Crystal record: Rb2AgTlI4 (P2/m)

This crystal was derived from Cs2KTlBr4 (P2/m) by replacing Cs by Rb, then replacing Br by I, then replacing K by Ag.

How was it computed?
HSE06: hybrid DFT (our DFT code), gave the structure
r2SCAN: meta-GGA DFT (our DFT code), relaxed for itself
r2SCAN+rVV10+SOC: meta-GGA DFT (our DFT code), relaxed for itself

Computing times, on virtual CPUs of a shared AMD EPYC server
Method | k-points | One run
HSE06 (our DFT code) | 3×5×3 | 70 s on 2 CPUs
r2SCAN (our DFT code) | 3×5×3 | 60 s on 1 CPU
r2SCAN+rVV10+SOC (our DFT code) | 3×5×3 | 32 s on 4 CPUs
DSH+SOC (our DFT code) | 2×3×2 | 3.5 min on 4 CPUs
One run is the wall time to compute the 8-atom cell from scratch, at fixed geometry with those k-points, plus any analysis of its bands, orbitals and charges, which differs between methods. One run of DSH+SOC (our DFT code) leaves out the run for its permittivity.

A machine-learned potential finds that this structure, once disturbed, distorts and gains at least 16 meV per atom. The formation energy's elemental references include the I2 molecule.

Where are the atoms?
The crystal is monoclinic, P2/m (No. 10), with a = 8.544 Å, b = 5.202 Å, c = 8.567 Å, β = 108.4°. Its sites are Ag 1e (1/2, 1/2, 0); I 2m (0.743, 0, 0.251), 2n (0.304, 1/2, 0.211); Rb 1a (0, 0, 0), 1f (0, 1/2, 1/2); Tl 1g (1/2, 0, 1/2).

What does the calculation predict?
Band gap (eV): HSE06 gives 3.74, r2SCAN gives 3.09, r2SCAN+rVV10+SOC gives 2.74
Formation energy (eV/atom): HSE06 gives −1.113, r2SCAN gives −1.189, r2SCAN+rVV10+SOC gives −1.216
Volume per atom (Å³): HSE06 gives 45.16, r2SCAN gives 43.12, r2SCAN+rVV10+SOC gives 41.03
Harmonic-mean electron mass (m_e): r2SCAN gives 0.449, r2SCAN+rVV10+SOC gives 0.382

In HSE06 the gap is indirect. All-electron WC in the program FLEUR disagrees on the harmonic-mean electron mass, giving 0.604 m_e. LDA in our DFT code disagrees on the volume per atom, giving 37.85 Å³.

What is known of its stability?
At 0 K, HSE06 finds it unstable, with imaginary vibration at the zone centre (down to 39i cm⁻¹), though local-orbital LDA in the program SIESTA finds no imaginary vibration at the zone centre.